Relaxed structures: Al6P2AsSb3

Biaxial strain was applied to Al6P2AsSb3 in the (11-20) plane. Positive strain is tensile. Indices refer to the conventional cell of the ordered crystal (P3m1). The atoms and the rest of the lattice relaxed, so that the only stress is the imposed one.

Al6P2AsSb3 (P3m1), relaxed in optB88-vdW (VASP):
{"group": "P3m1", "cell": {"a": 4.154, "c": 20.624}, "sites": [["Al", "1a", 0, 0, 0.1488], ["Al", "1a", 0, 0, 0.5093], ["Al", "1a", 0, 0, 0.8489], ["Al", "1c", "2/3", "1/3", 0.3292], ["Al", "1c", "2/3", "1/3", 0.668], ["Al", "1c", "2/3", "1/3", 0.999], ["As", "1a", 0, 0, 0.6301], ["P", "1a", 0, 0, 0.965], ["P", "1c", "2/3", "1/3", 0.1153], ["Sb", "1a", 0, 0, 0.2791], ["Sb", "1c", "2/3", "1/3", 0.459], ["Sb", "1c", "2/3", "1/3", 0.7982]]}

Al6P2AsSb3 (P3m1), relaxed in vdW-DF3-opt2 (Quantum ESPRESSO):
{"group": "P3m1", "cell": {"a": 4.136, "c": 20.523}, "sites": [["Al", "1a", 0, 0, 0.149], ["Al", "1a", 0, 0, 0.5091], ["Al", "1a", 0, 0, 0.8487], ["Al", "1c", "2/3", "1/3", 0.3292], ["Al", "1c", "2/3", "1/3", 0.668], ["Al", "1c", "2/3", "1/3", 0.999], ["As", "1a", 0, 0, 0.6301], ["P", "1a", 0, 0, 0.9651], ["P", "1c", "2/3", "1/3", 0.1156], ["Sb", "1a", 0, 0, 0.2792], ["Sb", "1c", "2/3", "1/3", 0.4589], ["Sb", "1c", "2/3", "1/3", 0.7981]]}

Al6P2AsSb3 (P3m1), relaxed in r2SCAN+D3(BJ) (our DFT code):
{"group": "P3m1", "cell": {"a": 4.109, "c": 20.386}, "sites": [["Al", "1a", 0, 0, 0.149], ["Al", "1a", 0, 0, 0.5095], ["Al", "1a", 0, 0, 0.8486], ["Al", "1c", "2/3", "1/3", 0.3294], ["Al", "1c", "2/3", "1/3", 0.6676], ["Al", "1c", "2/3", "1/3", 0.999], ["As", "1a", 0, 0, 0.6302], ["P", "1a", 0, 0, 0.965], ["P", "1c", "2/3", "1/3", 0.1157], ["Sb", "1a", 0, 0, 0.2793], ["Sb", "1c", "2/3", "1/3", 0.4591], ["Sb", "1c", "2/3", "1/3", 0.7977]]}

Al6P2AsSb3 (P3m1), relaxed in HISS (our DFT code):
{"group": "P3m1", "cell": {"a": 4.112, "c": 20.377}, "sites": [["Al", "1a", 0, 0, 0.1491], ["Al", "1a", 0, 0, 0.5092], ["Al", "1a", 0, 0, 0.8483], ["Al", "1c", "2/3", "1/3", 0.3293], ["Al", "1c", "2/3", "1/3", 0.6676], ["Al", "1c", "2/3", "1/3", 0.999], ["As", "1a", 0, 0, 0.6301], ["P", "1a", 0, 0, 0.9648], ["P", "1c", "2/3", "1/3", 0.1157], ["Sb", "1a", 0, 0, 0.2796], ["Sb", "1c", "2/3", "1/3", 0.4592], ["Sb", "1c", "2/3", "1/3", 0.7979]]}

Al6P2AsSb3 (P3m1), -3% biaxial strain in the (11-20) plane, relaxed in r2SCAN (our DFT code):
{"group": "Cm", "cell": {"a": 6.938, "b": 4.221, "c": 19.861, "beta": 90.0}, "sites": [["Al", "2a", 0.1689, 0.5, 0.9984], ["Al", "2a", 0.1699, 0.5, 0.3286], ["Al", "2a", 0.1706, 0.5, 0.6667], ["Al", "2a", 0.4956, 0.5, 0.148], ["Al", "2a", 0.4973, 0.5, 0.8481], ["Al", "2a", 0.4988, 0.5, 0.509], ["As", "2a", 0.0097, 0, 0.6311], ["P", "2a", 0.0069, 0, 0.966], ["P", "2a", 0.1576, 0.5, 0.1166], ["Sb", "2a", 0.0109, 0, 0.2796], ["Sb", "2a", 0.1561, 0.5, 0.7982], ["Sb", "2a", 0.1577, 0.5, 0.4596]]}

Al6P2AsSb3 (P3m1), -3% biaxial strain in the (11-20) plane, relaxed in PBEsol (our DFT code):
{"group": "Cm", "cell": {"a": 6.92, "b": 4.224, "c": 19.798, "beta": 90.0}, "sites": [["Al", "2a", 0.1696, 0.5, 0.998], ["Al", "2a", 0.1712, 0.5, 0.328], ["Al", "2a", 0.173, 0.5, 0.6673], ["Al", "2a", 0.4942, 0.5, 0.849], ["Al", "2a", 0.4948, 0.5, 0.1462], ["Al", "2a", 0.4984, 0.5, 0.5093], ["As", "2a", 0.0129, 0, 0.6318], ["P", "2a", 0.0087, 0, 0.9672], ["P", "2a", 0.1557, 0.5, 0.1166], ["Sb", "2a", 0.0134, 0, 0.2785], ["Sb", "2a", 0.1522, 0.5, 0.7988], ["Sb", "2a", 0.156, 0.5, 0.4593]]}

Al6P2AsSb3 (P3m1), -3% biaxial strain in the (11-20) plane, relaxed in optB88-vdW (VASP):
{"group": "Cm", "cell": {"a": 6.979, "b": 4.25, "c": 20.004, "beta": 90.0}, "sites": [["Al", "2a", 0.169, 0.5, 0.9984], ["Al", "2a", 0.1695, 0.5, 0.3283], ["Al", "2a", 0.1714, 0.5, 0.6673], ["Al", "2a", 0.4956, 0.5, 0.1473], ["Al", "2a", 0.4969, 0.5, 0.8488], ["Al", "2a", 0.4987, 0.5, 0.509], ["As", "2a", 0.0106, 0, 0.6312], ["P", "2a", 0.0069, 0, 0.9663], ["P", "2a", 0.1576, 0.5, 0.1163], ["Sb", "2a", 0.011, 0, 0.279], ["Sb", "2a", 0.1555, 0.5, 0.7987], ["Sb", "2a", 0.1571, 0.5, 0.4594]]}

Al6P2AsSb3 (P3m1), -3% biaxial strain in the (11-20) plane, relaxed in vdW-DF3-opt2 (Quantum ESPRESSO):
{"group": "Cm", "cell": {"a": 6.948, "b": 4.235, "c": 19.907, "beta": 90.0}, "sites": [["Al", "2a", 0.1693, 0.5, 0.9983], ["Al", "2a", 0.1703, 0.5, 0.3282], ["Al", "2a", 0.1723, 0.5, 0.6674], ["Al", "2a", 0.495, 0.5, 0.1473], ["Al", "2a", 0.4961, 0.5, 0.8486], ["Al", "2a", 0.4981, 0.5, 0.5088], ["As", "2a", 0.0118, 0, 0.6312], ["P", "2a", 0.0078, 0, 0.9665], ["P", "2a", 0.1565, 0.5, 0.1167], ["Sb", "2a", 0.012, 0, 0.2791], ["Sb", "2a", 0.1545, 0.5, 0.7987], ["Sb", "2a", 0.1563, 0.5, 0.4592]]}

Al6P2AsSb3 (P3m1), -3% biaxial strain in the (11-20) plane, relaxed in r2SCAN+D3(BJ) (our DFT code):
{"group": "Cm", "cell": {"a": 6.903, "b": 4.203, "c": 19.776, "beta": 90.0}, "sites": [["Al", "2a", 0.169, 0.5, 0.9984], ["Al", "2a", 0.1709, 0.5, 0.3286], ["Al", "2a", 0.1712, 0.5, 0.6667], ["Al", "2a", 0.4952, 0.5, 0.1478], ["Al", "2a", 0.4965, 0.5, 0.8482], ["Al", "2a", 0.4983, 0.5, 0.5091], ["As", "2a", 0.0106, 0, 0.6312], ["P", "2a", 0.0073, 0, 0.9662], ["P", "2a", 0.1568, 0.5, 0.1167], ["Sb", "2a", 0.0122, 0, 0.2794], ["Sb", "2a", 0.1551, 0.5, 0.7981], ["Sb", "2a", 0.157, 0.5, 0.4596]]}

Al6P2AsSb3 (P3m1), -3% biaxial strain in the (11-20) plane, relaxed in HISS (our DFT code):
{"group": "Cm", "cell": {"a": 6.908, "b": 4.201, "c": 19.768, "beta": 90.0}, "sites": [["Al", "2a", 0.1686, 0.5, 0.9984], ["Al", "2a", 0.1694, 0.5, 0.3285], ["Al", "2a", 0.17, 0.5, 0.6667], ["Al", "2a", 0.4959, 0.5, 0.1481], ["Al", "2a", 0.4977, 0.5, 0.848], ["Al", "2a", 0.4994, 0.5, 0.5088], ["As", "2a", 0.0091, 0, 0.631], ["P", "2a", 0.0065, 0, 0.966], ["P", "2a", 0.1579, 0.5, 0.1167], ["Sb", "2a", 0.0102, 0, 0.2798], ["Sb", "2a", 0.1568, 0.5, 0.7983], ["Sb", "2a", 0.1585, 0.5, 0.4596]]}

Al6P2AsSb3 (P3m1), -3% biaxial strain in the (11-20) plane, relaxed in HSE06 (VASP):
{"group": "Cm", "cell": {"a": 6.932, "b": 4.216, "c": 19.824, "beta": 90.0}, "sites": [["Al", "2a", 0.1691, 0.5, 0.9983], ["Al", "2a", 0.1703, 0.5, 0.3284], ["Al", "2a", 0.1708, 0.5, 0.6667], ["Al", "2a", 0.4953, 0.5, 0.1476], ["Al", "2a", 0.4969, 0.5, 0.8483], ["Al", "2a", 0.4987, 0.5, 0.509], ["As", "2a", 0.0098, 0, 0.6312], ["P", "2a", 0.0069, 0, 0.9663], ["P", "2a", 0.1574, 0.5, 0.1165], ["Sb", "2a", 0.0113, 0, 0.2795], ["Sb", "2a", 0.1558, 0.5, 0.7984], ["Sb", "2a", 0.1577, 0.5, 0.4596]]}

Al6P2AsSb3 (P3m1), -1.5% biaxial strain in the (11-20) plane, relaxed in r2SCAN (our DFT code):
{"group": "Cm", "cell": {"a": 7.045, "b": 4.171, "c": 20.168, "beta": 90.0}, "sites": [["Al", "2a", 0.1674, 0.5, 0.329], ["Al", "2a", 0.1677, 0.5, 0.9987], ["Al", "2a", 0.1681, 0.5, 0.6672], ["Al", "2a", 0.4983, 0.5, 0.1486], ["Al", "2a", 0.4993, 0.5, 0.8483], ["Al", "2a", 0.4999, 0.5, 0.5092], ["As", "2a", 0.004, 0, 0.6306], ["P", "2a", 0.0029, 0, 0.9654], ["P", "2a", 0.163, 0.5, 0.1161], ["Sb", "2a", 0.0042, 0, 0.2795], ["Sb", "2a", 0.1624, 0.5, 0.7979], ["Sb", "2a", 0.163, 0.5, 0.4594]]}

Al6P2AsSb3 (P3m1), -1.5% biaxial strain in the (11-20) plane, relaxed in PBEsol (our DFT code):
{"group": "Cm", "cell": {"a": 7.027, "b": 4.166, "c": 20.104, "beta": 90.0}, "sites": [["Al", "2a", 0.1677, 0.5, 0.3287], ["Al", "2a", 0.1679, 0.5, 0.9985], ["Al", "2a", 0.1686, 0.5, 0.6674], ["Al", "2a", 0.4981, 0.5, 0.1478], ["Al", "2a", 0.4989, 0.5, 0.8488], ["Al", "2a", 0.4994, 0.5, 0.5093], ["As", "2a", 0.0048, 0, 0.6309], ["P", "2a", 0.0035, 0, 0.9661], ["P", "2a", 0.1624, 0.5, 0.1162], ["Sb", "2a", 0.0048, 0, 0.2789], ["Sb", "2a", 0.1617, 0.5, 0.7982], ["Sb", "2a", 0.1622, 0.5, 0.4592]]}

Al6P2AsSb3 (P3m1), -1.5% biaxial strain in the (11-20) plane, relaxed in optB88-vdW (VASP):
{"group": "Cm", "cell": {"a": 7.087, "b": 4.197, "c": 20.313, "beta": 90.0}, "sites": [["Al", "2a", 0.1676, 0.5, 0.9987], ["Al", "2a", 0.1678, 0.5, 0.3289], ["Al", "2a", 0.1683, 0.5, 0.6676], ["Al", "2a", 0.4982, 0.5, 0.1483], ["Al", "2a", 0.4991, 0.5, 0.8487], ["Al", "2a", 0.4996, 0.5, 0.5091], ["As", "2a", 0.0042, 0, 0.6306], ["P", "2a", 0.0028, 0, 0.9655], ["P", "2a", 0.1629, 0.5, 0.1158], ["Sb", "2a", 0.0047, 0, 0.2792], ["Sb", "2a", 0.1621, 0.5, 0.7983], ["Sb", "2a", 0.1627, 0.5, 0.4592]]}

Al6P2AsSb3 (P3m1), -1.5% biaxial strain in the (11-20) plane, relaxed in vdW-DF3-opt2 (Quantum ESPRESSO):
{"group": "Cm", "cell": {"a": 7.056, "b": 4.179, "c": 20.215, "beta": 90.0}, "sites": [["Al", "2a", 0.1677, 0.5, 0.9987], ["Al", "2a", 0.1678, 0.5, 0.3288], ["Al", "2a", 0.1685, 0.5, 0.6676], ["Al", "2a", 0.498, 0.5, 0.1485], ["Al", "2a", 0.499, 0.5, 0.8485], ["Al", "2a", 0.4995, 0.5, 0.5089], ["As", "2a", 0.0046, 0, 0.6305], ["P", "2a", 0.0031, 0, 0.9656], ["P", "2a", 0.1626, 0.5, 0.1161], ["Sb", "2a", 0.0048, 0, 0.2793], ["Sb", "2a", 0.162, 0.5, 0.7982], ["Sb", "2a", 0.1625, 0.5, 0.4591]]}

Al6P2AsSb3 (P3m1), -1.5% biaxial strain in the (11-20) plane, relaxed in r2SCAN+D3(BJ) (our DFT code):
{"group": "Cm", "cell": {"a": 7.01, "b": 4.152, "c": 20.082, "beta": 90.0}, "sites": [["Al", "2a", 0.1676, 0.5, 0.9987], ["Al", "2a", 0.1677, 0.5, 0.329], ["Al", "2a", 0.1682, 0.5, 0.6672], ["Al", "2a", 0.4982, 0.5, 0.1485], ["Al", "2a", 0.4991, 0.5, 0.8484], ["Al", "2a", 0.4997, 0.5, 0.5094], ["As", "2a", 0.0042, 0, 0.6307], ["P", "2a", 0.0031, 0, 0.9656], ["P", "2a", 0.1627, 0.5, 0.1162], ["Sb", "2a", 0.0046, 0, 0.2793], ["Sb", "2a", 0.1621, 0.5, 0.7978], ["Sb", "2a", 0.1628, 0.5, 0.4593]]}

Al6P2AsSb3 (P3m1), -1.5% biaxial strain in the (11-20) plane, relaxed in HISS (our DFT code):
{"group": "Cm", "cell": {"a": 7.014, "b": 4.153, "c": 20.073, "beta": 90.0}, "sites": [["Al", "2a", 0.0001, 0, 0.5091], ["Al", "2a", 0.1672, 0.5, 0.329], ["Al", "2a", 0.1675, 0.5, 0.9987], ["Al", "2a", 0.1678, 0.5, 0.6672], ["Al", "2a", 0.4984, 0.5, 0.1487], ["Al", "2a", 0.4995, 0.5, 0.8482], ["As", "2a", 0.0037, 0, 0.6305], ["P", "2a", 0.0028, 0, 0.9654], ["P", "2a", 0.1631, 0.5, 0.1162], ["Sb", "2a", 0.004, 0, 0.2797], ["Sb", "2a", 0.1626, 0.5, 0.7981], ["Sb", "2a", 0.1633, 0.5, 0.4594]]}

Al6P2AsSb3 (P3m1), -1.5% biaxial strain in the (11-20) plane, relaxed in HSE06 (VASP):
{"group": "Cm", "cell": {"a": 7.039, "b": 4.168, "c": 20.13, "beta": 90.0}, "sites": [["Al", "2a", 0.1674, 0.5, 0.3289], ["Al", "2a", 0.1677, 0.5, 0.9986], ["Al", "2a", 0.168, 0.5, 0.6672], ["Al", "2a", 0.4983, 0.5, 0.1482], ["Al", "2a", 0.4992, 0.5, 0.8485], ["Al", "2a", 0.4999, 0.5, 0.5092], ["As", "2a", 0.0039, 0, 0.6307], ["P", "2a", 0.0029, 0, 0.9657], ["P", "2a", 0.1629, 0.5, 0.116], ["Sb", "2a", 0.0043, 0, 0.2794], ["Sb", "2a", 0.1624, 0.5, 0.7982], ["Sb", "2a", 0.1631, 0.5, 0.4594]]}

Al6P2AsSb3 (P3m1), +1.5% biaxial strain in the (11-20) plane, relaxed in r2SCAN (our DFT code):
{"group": "Cm", "cell": {"a": 7.26, "b": 4.095, "c": 20.782, "beta": 90.0}, "sites": [["Al", "2a", 0.0001, 0, 0.4905], ["Al", "2a", 0.3332, 0, 0.6704], ["Al", "2a", 0.334, 0, 0.332], ["Al", "2a", 0.3343, 0, 0.0008], ["Al", "2a", 0.4989, 0.5, 0.8505], ["Al", "2a", 0.5, 0.5, 0.1514], ["As", "2a", 0.0026, 0, 0.3703], ["P", "2a", 0.0022, 0, 0.0356], ["P", "2a", 0.3309, 0, 0.8848], ["Sb", "2a", 0.0029, 0, 0.7206], ["Sb", "2a", 0.3304, 0, 0.2022], ["Sb", "2a", 0.3305, 0, 0.5409]]}

Al6P2AsSb3 (P3m1), +1.5% biaxial strain in the (11-20) plane, relaxed in PBEsol (our DFT code):
{"group": "Cm", "cell": {"a": 7.241, "b": 4.081, "c": 20.716, "beta": 90.0}, "sites": [["Al", "2a", 0.0001, 0, 0.4904], ["Al", "2a", 0.3334, 0, 0.6706], ["Al", "2a", 0.3342, 0, 0.3318], ["Al", "2a", 0.3343, 0, 0.0009], ["Al", "2a", 0.4987, 0.5, 0.851], ["Al", "2a", 0.4999, 0.5, 0.151], ["As", "2a", 0.0031, 0, 0.37], ["P", "2a", 0.0025, 0, 0.0351], ["P", "2a", 0.3304, 0, 0.8848], ["Sb", "2a", 0.0032, 0, 0.7211], ["Sb", "2a", 0.33, 0, 0.2021], ["Sb", "2a", 0.3303, 0, 0.5411]]}

Al6P2AsSb3 (P3m1), +1.5% biaxial strain in the (11-20) plane, relaxed in optB88-vdW (VASP):
{"group": "Cm", "cell": {"a": 7.303, "b": 4.119, "c": 20.932, "beta": 90.0}, "sites": [["Al", "2a", 0, 0, 0.4905], ["Al", "2a", 0.3335, 0, 0.6706], ["Al", "2a", 0.3341, 0, 0.3316], ["Al", "2a", 0.3343, 0, 0.0008], ["Al", "2a", 0.4988, 0.5, 0.8508], ["Al", "2a", 0.4998, 0.5, 0.151], ["As", "2a", 0.0027, 0, 0.3703], ["P", "2a", 0.0022, 0, 0.0355], ["P", "2a", 0.3308, 0, 0.8851], ["Sb", "2a", 0.0031, 0, 0.7209], ["Sb", "2a", 0.3302, 0, 0.2019], ["Sb", "2a", 0.3304, 0, 0.5411]]}

Al6P2AsSb3 (P3m1), +1.5% biaxial strain in the (11-20) plane, relaxed in vdW-DF3-opt2 (Quantum ESPRESSO):
{"group": "Cm", "cell": {"a": 7.271, "b": 4.099, "c": 20.83, "beta": 90.0}, "sites": [["Al", "2a", 0, 0, 0.4908], ["Al", "2a", 0.3334, 0, 0.6705], ["Al", "2a", 0.3342, 0, 0.3316], ["Al", "2a", 0.3342, 0, 0.0008], ["Al", "2a", 0.4988, 0.5, 0.8506], ["Al", "2a", 0.4999, 0.5, 0.1512], ["As", "2a", 0.003, 0, 0.3703], ["P", "2a", 0.0023, 0, 0.0354], ["P", "2a", 0.3306, 0, 0.8848], ["Sb", "2a", 0.0031, 0, 0.7208], ["Sb", "2a", 0.3301, 0, 0.202], ["Sb", "2a", 0.3303, 0, 0.5412]]}

Al6P2AsSb3 (P3m1), +1.5% biaxial strain in the (11-20) plane, relaxed in r2SCAN+D3(BJ) (our DFT code):
{"group": "Cm", "cell": {"a": 7.224, "b": 4.074, "c": 20.693, "beta": 90.0}, "sites": [["Al", "2a", 0.0002, 0, 0.4903], ["Al", "2a", 0.3333, 0, 0.6703], ["Al", "2a", 0.334, 0, 0.332], ["Al", "2a", 0.3342, 0, 0.0008], ["Al", "2a", 0.4988, 0.5, 0.8506], ["Al", "2a", 0.4999, 0.5, 0.1513], ["As", "2a", 0.0028, 0, 0.3702], ["P", "2a", 0.0023, 0, 0.0355], ["P", "2a", 0.3307, 0, 0.8847], ["Sb", "2a", 0.003, 0, 0.7208], ["Sb", "2a", 0.3302, 0, 0.2024], ["Sb", "2a", 0.3305, 0, 0.541]]}

Al6P2AsSb3 (P3m1), +1.5% biaxial strain in the (11-20) plane, relaxed in HISS (our DFT code):
{"group": "Cm", "cell": {"a": 7.228, "b": 4.077, "c": 20.685, "beta": 90.0}, "sites": [["Al", "2a", 0.0001, 0, 0.1515], ["Al", "2a", 0.0003, 0, 0.4906], ["Al", "2a", 0.3331, 0, 0.6704], ["Al", "2a", 0.3339, 0, 0.332], ["Al", "2a", 0.3342, 0, 0.0008], ["Al", "2a", 0.499, 0.5, 0.8505], ["As", "2a", 0.0025, 0, 0.3703], ["P", "2a", 0.0021, 0, 0.0356], ["P", "2a", 0.331, 0, 0.8847], ["Sb", "2a", 0.0027, 0, 0.7204], ["Sb", "2a", 0.3305, 0, 0.2021], ["Sb", "2a", 0.3307, 0, 0.5409]]}

Al6P2AsSb3 (P3m1), +1.5% biaxial strain in the (11-20) plane, relaxed in HSE06 (VASP):
{"group": "Cm", "cell": {"a": 7.254, "b": 4.091, "c": 20.744, "beta": 90.0}, "sites": [["Al", "2a", 0, 0, 0.1513], ["Al", "2a", 0.0003, 0, 0.4905], ["Al", "2a", 0.3332, 0, 0.6705], ["Al", "2a", 0.334, 0, 0.3321], ["Al", "2a", 0.3342, 0, 0.0009], ["Al", "2a", 0.4988, 0.5, 0.8508], ["As", "2a", 0.0026, 0, 0.3702], ["P", "2a", 0.0022, 0, 0.0354], ["P", "2a", 0.3308, 0, 0.8848], ["Sb", "2a", 0.0028, 0, 0.7206], ["Sb", "2a", 0.3304, 0, 0.202], ["Sb", "2a", 0.3307, 0, 0.5409]]}

Al6P2AsSb3 (P3m1), +3% biaxial strain in the (11-20) plane, relaxed in r2SCAN (our DFT code):
{"group": "Cm", "cell": {"a": 7.367, "b": 4.066, "c": 21.089, "beta": 90.0}, "sites": [["Al", "2a", 0.0002, 0, 0.1513], ["Al", "2a", 0.0003, 0, 0.4904], ["Al", "2a", 0.3327, 0, 0.6702], ["Al", "2a", 0.3343, 0, 0.3318], ["Al", "2a", 0.3354, 0, 0.0006], ["Al", "2a", 0.498, 0.5, 0.8502], ["As", "2a", 0.0044, 0, 0.3706], ["P", "2a", 0.004, 0, 0.0361], ["P", "2a", 0.3294, 0, 0.8852], ["Sb", "2a", 0.0048, 0, 0.7205], ["Sb", "2a", 0.3282, 0, 0.2022], ["Sb", "2a", 0.3283, 0, 0.5409]]}

Al6P2AsSb3 (P3m1), +3% biaxial strain in the (11-20) plane, relaxed in PBEsol (our DFT code):
{"group": "Cm", "cell": {"a": 7.348, "b": 4.049, "c": 21.022, "beta": 90.0}, "sites": [["Al", "2a", 0.0002, 0, 0.1509], ["Al", "2a", 0.0004, 0, 0.4903], ["Al", "2a", 0.3328, 0, 0.6704], ["Al", "2a", 0.3345, 0, 0.3315], ["Al", "2a", 0.3353, 0, 0.0007], ["Al", "2a", 0.4979, 0.5, 0.8508], ["As", "2a", 0.0051, 0, 0.3704], ["P", "2a", 0.0045, 0, 0.0356], ["P", "2a", 0.3286, 0, 0.8852], ["Sb", "2a", 0.0053, 0, 0.7211], ["Sb", "2a", 0.3277, 0, 0.202], ["Sb", "2a", 0.3279, 0, 0.5412]]}

Al6P2AsSb3 (P3m1), +3% biaxial strain in the (11-20) plane, relaxed in optB88-vdW (VASP):
{"group": "Cm", "cell": {"a": 7.411, "b": 4.09, "c": 21.241, "beta": 90.0}, "sites": [["Al", "2a", 0.0001, 0, 0.1509], ["Al", "2a", 0.0002, 0, 0.4905], ["Al", "2a", 0.3329, 0, 0.6704], ["Al", "2a", 0.3345, 0, 0.3313], ["Al", "2a", 0.3355, 0, 0.0006], ["Al", "2a", 0.4979, 0.5, 0.8506], ["As", "2a", 0.0046, 0, 0.3705], ["P", "2a", 0.004, 0, 0.0359], ["P", "2a", 0.3293, 0, 0.8855], ["Sb", "2a", 0.005, 0, 0.7209], ["Sb", "2a", 0.3281, 0, 0.2018], ["Sb", "2a", 0.3281, 0, 0.5411]]}

Al6P2AsSb3 (P3m1), +3% biaxial strain in the (11-20) plane, relaxed in vdW-DF3-opt2 (Quantum ESPRESSO):
{"group": "Cm", "cell": {"a": 7.378, "b": 4.07, "c": 21.138, "beta": 90.0}, "sites": [["Al", "2a", 0.0001, 0, 0.1511], ["Al", "2a", 0.0002, 0, 0.4907], ["Al", "2a", 0.333, 0, 0.6704], ["Al", "2a", 0.3345, 0, 0.3313], ["Al", "2a", 0.3353, 0, 0.0006], ["Al", "2a", 0.4979, 0.5, 0.8503], ["As", "2a", 0.0049, 0, 0.3706], ["P", "2a", 0.0042, 0, 0.0359], ["P", "2a", 0.3289, 0, 0.8852], ["Sb", "2a", 0.0052, 0, 0.7208], ["Sb", "2a", 0.3279, 0, 0.2019], ["Sb", "2a", 0.328, 0, 0.5412]]}

Al6P2AsSb3 (P3m1), +3% biaxial strain in the (11-20) plane, relaxed in r2SCAN+D3(BJ) (our DFT code):
{"group": "Cm", "cell": {"a": 7.33, "b": 4.044, "c": 20.999, "beta": 90.0}, "sites": [["Al", "2a", 0.0002, 0, 0.1512], ["Al", "2a", 0.0004, 0, 0.4903], ["Al", "2a", 0.3328, 0, 0.6702], ["Al", "2a", 0.3344, 0, 0.3318], ["Al", "2a", 0.3352, 0, 0.0006], ["Al", "2a", 0.498, 0.5, 0.8503], ["As", "2a", 0.0047, 0, 0.3705], ["P", "2a", 0.0041, 0, 0.036], ["P", "2a", 0.329, 0, 0.8851], ["Sb", "2a", 0.005, 0, 0.7207], ["Sb", "2a", 0.328, 0, 0.2023], ["Sb", "2a", 0.3282, 0, 0.541]]}

Al6P2AsSb3 (P3m1), +3% biaxial strain in the (11-20) plane, relaxed in HISS (our DFT code):
{"group": "Cm", "cell": {"a": 7.335, "b": 4.048, "c": 20.99, "beta": 90.0}, "sites": [["Al", "2a", 0.0004, 0, 0.1514], ["Al", "2a", 0.0005, 0, 0.4906], ["Al", "2a", 0.3325, 0, 0.6703], ["Al", "2a", 0.3341, 0, 0.3318], ["Al", "2a", 0.3353, 0, 0.0006], ["Al", "2a", 0.4982, 0.5, 0.8502], ["As", "2a", 0.0042, 0, 0.3706], ["P", "2a", 0.0039, 0, 0.036], ["P", "2a", 0.3295, 0, 0.8851], ["Sb", "2a", 0.0045, 0, 0.7204], ["Sb", "2a", 0.3284, 0, 0.2021], ["Sb", "2a", 0.3285, 0, 0.5409]]}

Al6P2AsSb3 (P3m1), +3% biaxial strain in the (11-20) plane, relaxed in HSE06 (VASP):
{"group": "Cm", "cell": {"a": 7.361, "b": 4.059, "c": 21.05, "beta": 90.0}, "sites": [["Al", "2a", 0.0003, 0, 0.1512], ["Al", "2a", 0.0004, 0, 0.4904], ["Al", "2a", 0.3326, 0, 0.6703], ["Al", "2a", 0.3342, 0, 0.3318], ["Al", "2a", 0.3355, 0, 0.0007], ["Al", "2a", 0.498, 0.5, 0.8505], ["As", "2a", 0.0044, 0, 0.3705], ["P", "2a", 0.0041, 0, 0.0359], ["P", "2a", 0.3293, 0, 0.8853], ["Sb", "2a", 0.0047, 0, 0.7206], ["Sb", "2a", 0.3282, 0, 0.202], ["Sb", "2a", 0.3283, 0, 0.5409]]}

Al6P2AsSb3 (P3m1), +3% biaxial strain in the (11-20) plane, other dimensions held, relaxed in r2SCAN (our DFT code):
{"group": "Cm", "cell": {"a": 7.367, "b": 4.129, "c": 21.089, "beta": 90.0}, "sites": [["Al", "2a", 0.0001, 0, 0.4907], ["Al", "2a", 0.0001, 0, 0.1516], ["Al", "2a", 0.3329, 0, 0.6704], ["Al", "2a", 0.3341, 0, 0.3319], ["Al", "2a", 0.3349, 0, 0.0007], ["Al", "2a", 0.4986, 0.5, 0.8503], ["As", "2a", 0.0028, 0, 0.3705], ["P", "2a", 0.0026, 0, 0.036], ["P", "2a", 0.3309, 0, 0.8851], ["Sb", "2a", 0.0031, 0, 0.7202], ["Sb", "2a", 0.3299, 0, 0.5406], ["Sb", "2a", 0.33, 0, 0.2019]]}

Al6P2AsSb3 (P3m1), +3% biaxial strain in the (11-20) plane, other dimensions held, relaxed in PBEsol (our DFT code):
{"group": "Cm", "cell": {"a": 7.348, "b": 4.119, "c": 21.022, "beta": 90.0}, "sites": [["Al", "2a", 0.0001, 0, 0.1512], ["Al", "2a", 0.0001, 0, 0.4906], ["Al", "2a", 0.333, 0, 0.6706], ["Al", "2a", 0.3342, 0, 0.3317], ["Al", "2a", 0.3347, 0, 0.0008], ["Al", "2a", 0.4986, 0.5, 0.8507], ["As", "2a", 0.0032, 0, 0.3703], ["P", "2a", 0.0027, 0, 0.0356], ["P", "2a", 0.3305, 0, 0.8851], ["Sb", "2a", 0.0033, 0, 0.7207], ["Sb", "2a", 0.3298, 0, 0.2018], ["Sb", "2a", 0.3298, 0, 0.5409]]}

Al6P2AsSb3 (P3m1), +3% biaxial strain in the (11-20) plane, other dimensions held, relaxed in optB88-vdW (VASP):
{"group": "Cm", "cell": {"a": 7.411, "b": 4.154, "c": 21.241, "beta": 90.0}, "sites": [["Al", "2a", 0, 0, 0.4907], ["Al", "2a", 0.0001, 0, 0.1511], ["Al", "2a", 0.3329, 0, 0.6706], ["Al", "2a", 0.3342, 0, 0.3315], ["Al", "2a", 0.335, 0, 0.0007], ["Al", "2a", 0.4985, 0.5, 0.8506], ["As", "2a", 0.003, 0, 0.3705], ["P", "2a", 0.0026, 0, 0.0359], ["P", "2a", 0.3308, 0, 0.8854], ["Sb", "2a", 0.0031, 0, 0.7205], ["Sb", "2a", 0.3299, 0, 0.5408], ["Sb", "2a", 0.33, 0, 0.2015]]}

Al6P2AsSb3 (P3m1), +3% biaxial strain in the (11-20) plane, other dimensions held, relaxed in vdW-DF3-opt2 (Quantum ESPRESSO):
{"group": "Cm", "cell": {"a": 7.378, "b": 4.136, "c": 21.138, "beta": 90.0}, "sites": [["Al", "2a", 0, 0, 0.491], ["Al", "2a", 0.3331, 0, 0.6705], ["Al", "2a", 0.3342, 0, 0.3315], ["Al", "2a", 0.3348, 0, 0.0007], ["Al", "2a", 0.4986, 0.5, 0.8503], ["Al", "2a", 0.5, 0.5, 0.1514], ["As", "2a", 0.0031, 0, 0.3705], ["P", "2a", 0.0027, 0, 0.0359], ["P", "2a", 0.3306, 0, 0.8851], ["Sb", "2a", 0.0033, 0, 0.7204], ["Sb", "2a", 0.3298, 0, 0.2017], ["Sb", "2a", 0.3298, 0, 0.541]]}
